Crystal record: RuCoTi2Si8 (P2/m)

RuCoTi2Si8 was modelled from RuCoNi2Si8 (P2/m; itself made from NiSi2 by substitution) by replacing Ni by Ti.

We optimised the atoms and lattice with plane-wave PBE in VASP, keeping the symmetry. For comparison we relaxed it with the machine-learned potential PET-OMat-S.

Computing times, on virtual CPUs of a shared server
Method | k-points | One run
PBE (VASP) | 5×8×5 | 3.9 min on 2 CPUs
PET-OMat-S | n/a | under 1 s on 1 CPU
One run is the wall time to compute the 12-atom cell from scratch, at fixed geometry with those k-points, plus any analysis of its bands, orbitals and charges, which differs between methods.

The cell's proportions changed by 32% as it relaxed. A machine-learned potential finds that this structure, once disturbed, distorts and gains at least 14 meV per atom. The density of states is a broadened average over interpolated bands, and can be 20% or more from the value at the Fermi level itself. The properties listed below are for a state with no moment on Co.

Property | Method and value
Formation energy (eV/atom) | PBE gives −0.351, PET-OMat-S gives −0.332
Volume per atom (Å³) | PBE gives 15.25, PET-OMat-S gives 15.22
Bulk modulus (GPa) | PET-OMat-S gives 128
Density of states within 0.4 eV of E_F (states/eV per atom) | PBE gives 0.41

It has no band gap in PBE.

At 0 K, PET-OMat-S finds it unstable, with imaginary vibration at the zone centre (down to 109i cm⁻¹).

{"space_group": "P2/m (No. 10)", "abc_angstrom": [6.364, 3.66, 8.138], "angles": [90, 105.08, 90], "sites": [["Si", "2n", 0.1056, 0.5, 0.807], ["Si", "2n", 0.613, 0.5, 0.3596], ["Si", "2m", 0.1224, 0, 0.3485], ["Si", "2m", 0.4033, 0, 0.201], ["Co", "1g", 0.5, 0, 0.5], ["Ti", "1a", 0, 0, 0], ["Ti", "1e", 0.5, 0.5, 0], ["Ru", "1f", 0, 0.5, 0.5]]}